Relaxed structures: Sr6SnGeO2

The Sn and Ge atoms of Sr6SnGeO2 were arranged in different patterns on the sites that they share. All patterns used one cell of 20 atoms with 4 of these sites, and the atoms and the lattice relaxed.

Sr6SnGeO2 (Pmma), Pmma order with 67% unlike pairs, relaxed in PBEsol (VASP):
{"group": "Pmma", "cell": {"a": 10.089, "b": 7.144, "c": 7.164}, "sites": [["Ge", "2f", 0.25, 0.5, 0.0011], ["O", "2a", 0, 0, 0], ["O", "2d", 0, 0.5, 0.5], ["Sn", "2e", 0.25, 0, 0.5003], ["Sr", "2e", 0.25, 0, 0.9699], ["Sr", "2f", 0.25, 0.5, 0.5401], ["Sr", "8l", 0.0177, 0.2533, 0.247]]}

Sr6SnGeO2 (Pmma), Pmma order with 33% unlike pairs, relaxed in PBEsol (VASP):
{"group": "Pmma", "cell": {"a": 7.137, "b": 10.107, "c": 7.158}, "sites": [["Ge", "2e", 0.25, 0, 0.2492], ["O", "4k", 0.25, 0.2472, 0.7505], ["Sn", "2f", 0.25, 0.5, 0.2492], ["Sr", "2e", 0.25, 0, 0.7904], ["Sr", "2f", 0.25, 0.5, 0.721], ["Sr", "4g", 0, 0.2624, 0], ["Sr", "4h", 0, 0.2273, 0.5]]}
